Relaxed structures: HC2N3

One point defect at a time was put into HC2N3: H vacancy; N interstitial. The perfect cell has 48 atoms. Its lattice was held, and the atoms relaxed.

A neutral H vacancy in HC2N3 (Cmc21), 48-atom cell, spin-polarized, relaxed in HSE06:
47
Lattice="0 4.4715 4.0183 0 -4.4715 4.0183 7.6046 0 0" pbc="T T T"
N 1.513 -0.607 0.578
N 6.091 -0.607 0.578
C 1.306 -0.712 2.011
C 6.299 -0.712 2.011
C 2.514 1.512 2.01
C 5.09 1.512 2.01
N 0 -1.249 2.313
N 3.802 1.003 2.318
N 2.291 -1.631 2.582
N 5.314 -1.631 2.582
N 1.524 0.602 2.586
N 6.081 0.602 2.586
N 2.279 2.838 2.589
N 5.325 2.838 2.589
H 3.802 0.384 3.125
H 0 -1.726 3.213
H 0 2.745 3.21
C 1.304 -3.761 4.023
C 6.3 -3.761 4.023
C 2.499 -1.526 4.021
C 5.105 -1.526 4.021
C 1.306 0.712 4.02
C 6.299 0.712 4.02
C 2.489 2.936 4.024
C 5.116 2.936 4.024
N 3.802 3.516 4.209
N 0 -3.223 4.32
N 3.802 -0.985 4.316
N 0 1.252 4.315
N 2.285 -2.839 4.594
N 5.319 -2.839 4.594
N 1.518 -0.602 4.595
N 6.087 -0.602 4.595
N 2.288 1.632 4.601
N 5.316 1.632 4.601
H 0 -2.75 5.223
H 3.802 -0.481 5.205
H 0 1.729 5.217
C 1.3 -0.708 6.03
C 6.304 -0.708 6.03
C 2.5 1.525 6.032
C 5.104 1.525 6.032
N 0 -1.248 6.328
N 3.802 0.986 6.332
N 1.515 0.605 6.605
N 6.09 0.605 6.605
H 3.802 0.557 7.26

A neutral H vacancy in HC2N3 (Cmc21), 48-atom cell, spin-polarized, relaxed in PBEsol:
47
Lattice="0 4.474 4.0264 0 -4.474 4.0264 7.6199 0 0" pbc="T T T"
N 1.508 -0.607 0.574
N 6.112 -0.607 0.574
C 1.306 -0.716 2.012
C 6.314 -0.716 2.012
C 2.523 1.508 2.012
C 5.097 1.508 2.012
N 0 -1.266 2.317
N 3.81 0.991 2.327
N 2.301 -1.633 2.584
N 5.319 -1.633 2.584
N 1.519 0.605 2.585
N 6.101 0.605 2.585
N 2.289 2.839 2.589
N 5.331 2.839 2.589
H 3.81 0.344 3.145
H 0 -1.767 3.232
H 0 2.71 3.235
C 1.304 -3.757 4.03
C 6.315 -3.757 4.03
C 2.506 -1.521 4.028
C 5.114 -1.521 4.028
C 1.305 0.721 4.027
C 6.315 0.721 4.027
C 2.513 2.95 4.034
C 5.107 2.95 4.034
N 3.81 3.539 4.232
N 0 -3.206 4.33
N 3.81 -0.967 4.325
N 0 1.274 4.324
N 2.299 -2.84 4.597
N 5.321 -2.84 4.597
N 1.51 -0.601 4.598
N 6.11 -0.601 4.598
N 2.305 1.634 4.605
N 5.315 1.634 4.605
H 0 -2.713 5.249
H 3.81 -0.419 5.219
H 0 1.782 5.238
C 1.299 -0.712 6.04
C 6.321 -0.712 6.04
C 2.512 1.521 6.043
C 5.108 1.521 6.043
N 0 -1.265 6.344
N 3.81 0.969 6.347
N 1.509 0.607 6.612
N 6.111 0.607 6.612
H 3.81 0.463 7.273

A neutral H vacancy in HC2N3 (Cmc21), 48-atom cell, spin-polarized, relaxed in r2SCAN:
47
Lattice="0 4.4889 4.035 0 -4.4889 4.035 7.628 0 0" pbc="T T T"
N 1.511 -0.612 0.578
N 6.117 -0.612 0.578
C 1.309 -0.715 2.018
C 6.319 -0.715 2.018
C 2.525 1.515 2.018
C 5.103 1.515 2.018
N 0 -1.26 2.324
N 3.814 0.998 2.329
N 2.305 -1.635 2.59
N 5.323 -1.635 2.59
N 1.522 0.607 2.594
N 6.106 0.607 2.594
N 2.294 2.851 2.597
N 5.334 2.851 2.597
H 3.814 0.381 3.142
H 0 -1.732 3.231
H 0 2.756 3.229
C 1.307 -3.775 4.039
C 6.321 -3.775 4.039
C 2.508 -1.531 4.037
C 5.12 -1.531 4.037
C 1.308 0.716 4.036
C 6.32 0.716 4.036
C 2.504 2.95 4.042
C 5.124 2.95 4.042
N 3.814 3.537 4.236
N 0 -3.228 4.341
N 3.814 -0.981 4.336
N 0 1.265 4.335
N 2.3 -2.852 4.61
N 5.328 -2.852 4.61
N 1.514 -0.606 4.611
N 6.114 -0.606 4.611
N 2.304 1.636 4.618
N 5.324 1.636 4.618
H 3.814 -0.475 5.227
H 0 1.74 5.241
H 0 -2.763 5.25
C 1.303 -0.711 6.055
C 6.326 -0.711 6.055
C 2.51 1.531 6.057
C 5.118 1.531 6.057
N 0 -1.26 6.357
N 3.814 0.983 6.361
N 1.512 0.61 6.63
N 6.116 0.61 6.63
H 3.814 0.546 7.289

A neutral H vacancy in HC2N3 (Cmc21), 48-atom cell, spin-polarized, relaxed in r2SCAN+D3(BJ)-ATM:
47
Lattice="0 4.4787 4.0298 0 -4.4787 4.0298 7.617 0 0" pbc="T T T"
N 1.505 -0.612 0.576
N 6.112 -0.612 0.576
C 1.306 -0.715 2.015
C 6.311 -0.715 2.015
C 2.522 1.511 2.015
C 5.095 1.511 2.015
N 0 -1.261 2.322
N 3.808 0.991 2.326
N 2.305 -1.63 2.585
N 5.312 -1.63 2.585
N 1.516 0.607 2.589
N 6.101 0.607 2.589
N 2.293 2.846 2.592
N 5.323 2.846 2.592
H 3.808 0.381 3.145
H 0 -1.732 3.23
H 0 2.746 3.228
C 1.304 -3.765 4.033
C 6.313 -3.765 4.033
C 2.506 -1.526 4.031
C 5.111 -1.526 4.031
C 1.305 0.716 4.03
C 6.312 0.716 4.03
C 2.501 2.944 4.036
C 5.116 2.944 4.036
N 3.808 3.532 4.234
N 0 -3.217 4.336
N 3.808 -0.976 4.332
N 0 1.266 4.33
N 2.3 -2.847 4.602
N 5.317 -2.847 4.602
N 1.509 -0.606 4.604
N 6.108 -0.606 4.604
N 2.304 1.631 4.61
N 5.313 1.631 4.61
H 0 -2.752 5.246
H 3.808 -0.471 5.224
H 0 1.74 5.237
C 1.3 -0.711 6.046
C 6.317 -0.711 6.046
C 2.507 1.526 6.048
C 5.11 1.526 6.048
N 0 -1.26 6.35
N 3.808 0.977 6.354
N 1.507 0.61 6.62
N 6.11 0.61 6.62
H 3.808 0.543 7.283

A neutral N interstitial in HC2N3 (Cmc21), 48-atom cell, spin-polarized, relaxed in HSE06:
49
Lattice="0 4.4715 4.0183 0 -4.4715 4.0183 7.6046 0 0" pbc="T T T"
N 1.511 -0.545 0.554
N 6.093 -0.545 0.554
H 3.802 -0.416 1.155
C 2.46 1.576 1.928
C 5.145 1.576 1.928
C 1.3 -0.661 1.99
C 6.304 -0.661 1.99
N 3.802 1.013 2.163
N 0 -1.205 2.286
N 2.294 -1.577 2.573
N 5.311 -1.577 2.573
N 1.522 0.652 2.557
N 6.083 0.652 2.557
H 0 -1.706 3.174
H 0 2.785 3.169
N 3.802 1.154 3.516
H 3.802 0.227 3.942
C 1.282 -3.726 3.987
C 6.323 -3.726 3.987
C 2.483 -1.519 3.996
C 5.122 -1.519 3.996
C 1.294 0.756 3.997
C 6.311 0.756 3.997
C 2.485 2.995 4.009
C 5.12 2.995 4.009
N 0 -3.182 4.279
N 0 1.25 4.282
N 3.802 3.501 4.31
N 3.802 -1.148 4.407
N 2.224 -2.806 4.55
N 5.38 -2.806 4.55
N 1.545 -0.554 4.574
N 6.059 -0.554 4.574
N 2.109 1.756 4.647
N 5.495 1.756 4.647
H 0 1.794 5.141
H 0 -2.692 5.174
H 3.802 -0.848 5.375
C 1.307 -0.668 6.001
C 6.298 -0.668 6.001
C 2.473 1.579 6.005
C 5.132 1.579 6.005
N 3.802 1.034 6.243
N 0 -1.214 6.285
N 2.281 -1.595 6.58
N 5.324 -1.595 6.58
N 1.516 0.637 6.586
N 6.088 0.637 6.586
H 3.802 0.493 7.107

A neutral N interstitial in HC2N3 (Cmc21), 48-atom cell, spin-polarized, relaxed in PBEsol:
49
Lattice="0 4.474 4.0264 0 -4.474 4.0264 7.6199 0 0" pbc="T T T"
N 1.501 -0.548 0.546
N 6.119 -0.548 0.546
H 3.81 -0.382 1.179
C 2.467 1.57 1.927
C 5.153 1.57 1.927
C 1.298 -0.666 1.99
C 6.322 -0.666 1.99
N 3.81 0.999 2.178
N 0 -1.226 2.29
N 2.309 -1.576 2.57
N 5.311 -1.576 2.57
N 1.513 0.653 2.554
N 6.107 0.653 2.554
H 0 -1.75 3.194
H 0 2.751 3.191
N 3.81 1.175 3.535
C 1.279 -3.724 3.991
C 6.341 -3.724 3.991
C 2.492 -1.517 3.999
C 5.128 -1.517 3.999
H 3.81 0.237 3.986
C 1.291 0.759 4.001
C 6.329 0.759 4.001
C 2.497 3.003 4.011
C 5.123 3.003 4.011
N 0 -3.164 4.287
N 0 1.27 4.293
N 3.81 3.523 4.32
N 3.81 -1.136 4.419
N 2.24 -2.812 4.55
N 5.38 -2.812 4.55
N 1.538 -0.556 4.574
N 6.082 -0.556 4.574
N 2.12 1.758 4.65
N 5.5 1.758 4.65
H 0 -2.653 5.198
H 0 1.828 5.172
H 3.81 -0.855 5.413
C 1.306 -0.674 6.009
C 6.314 -0.674 6.009
C 2.482 1.575 6.014
C 5.138 1.575 6.014
N 0 -1.235 6.297
N 3.81 1.018 6.258
N 2.297 -1.594 6.585
N 5.323 -1.594 6.585
N 1.508 0.637 6.591
N 6.112 0.637 6.591
H 3.81 0.463 7.141

A neutral N interstitial in HC2N3 (Cmc21), 48-atom cell, spin-polarized, relaxed in r2SCAN:
49
Lattice="0 4.4889 4.035 0 -4.4889 4.035 7.628 0 0" pbc="T T T"
N 1.507 -0.548 0.553
N 6.121 -0.548 0.553
H 3.814 -0.41 1.161
C 2.467 1.58 1.933
C 5.161 1.58 1.933
C 1.302 -0.662 1.999
C 6.326 -0.662 1.999
N 3.814 1.007 2.174
N 0 -1.217 2.298
N 2.308 -1.58 2.581
N 5.32 -1.58 2.581
N 1.517 0.657 2.564
N 6.111 0.657 2.564
H 0 -1.713 3.192
H 0 2.801 3.189
N 3.814 1.152 3.535
C 1.283 -3.739 4.003
C 6.345 -3.739 4.003
C 2.492 -1.526 4.011
C 5.136 -1.526 4.011
H 3.814 0.22 3.958
C 1.295 0.76 4.015
C 6.334 0.76 4.015
C 2.494 3.009 4.025
C 5.134 3.009 4.025
N 0 -3.186 4.298
N 0 1.261 4.304
N 3.814 3.52 4.331
N 3.814 -1.15 4.429
N 2.238 -2.82 4.565
N 5.39 -2.82 4.565
N 1.543 -0.558 4.59
N 6.085 -0.558 4.59
N 2.117 1.764 4.666
N 5.511 1.764 4.666
H 0 -2.701 5.199
H 0 1.802 5.168
H 3.814 -0.854 5.399
C 1.31 -0.671 6.026
C 6.318 -0.671 6.026
C 2.48 1.585 6.028
C 5.148 1.585 6.028
N 0 -1.226 6.314
N 3.814 1.03 6.268
N 2.295 -1.6 6.605
N 5.334 -1.6 6.605
N 1.512 0.641 6.611
N 6.116 0.641 6.611
H 3.814 0.498 7.141

A neutral N interstitial in HC2N3 (Cmc21), 48-atom cell, spin-polarized, relaxed in r2SCAN+D3(BJ)-ATM:
49
Lattice="0 4.4787 4.0298 0 -4.4787 4.0298 7.617 0 0" pbc="T T T"
N 1.502 -0.548 0.551
N 6.115 -0.548 0.551
H 3.808 -0.407 1.163
C 2.464 1.576 1.93
C 5.153 1.576 1.93
C 1.299 -0.662 1.995
C 6.318 -0.662 1.995
N 3.808 1.002 2.172
N 0 -1.217 2.296
N 2.308 -1.575 2.577
N 5.309 -1.575 2.577
N 1.512 0.657 2.56
N 6.105 0.657 2.56
H 0 -1.713 3.191
H 0 2.791 3.187
N 3.808 1.151 3.531
C 1.28 -3.73 3.997
C 6.337 -3.73 3.997
C 2.489 -1.522 4.005
C 5.128 -1.522 4.005
H 3.808 0.221 3.957
C 1.292 0.759 4.009
C 6.325 0.759 4.009
C 2.491 3.003 4.019
C 5.126 3.003 4.019
N 0 -3.175 4.294
N 0 1.261 4.299
N 3.808 3.516 4.326
N 3.808 -1.146 4.425
N 2.237 -2.815 4.558
N 5.38 -2.815 4.558
N 1.538 -0.558 4.583
N 6.079 -0.558 4.583
N 2.116 1.759 4.659
N 5.501 1.759 4.659
H 0 -2.691 5.195
H 0 1.8 5.165
H 3.808 -0.851 5.395
C 1.307 -0.671 6.017
C 6.31 -0.671 6.017
C 2.478 1.581 6.02
C 5.139 1.581 6.02
N 0 -1.227 6.306
N 3.808 1.024 6.261
N 2.294 -1.595 6.595
N 5.323 -1.595 6.595
N 1.507 0.641 6.601
N 6.11 0.641 6.601
H 3.808 0.494 7.135
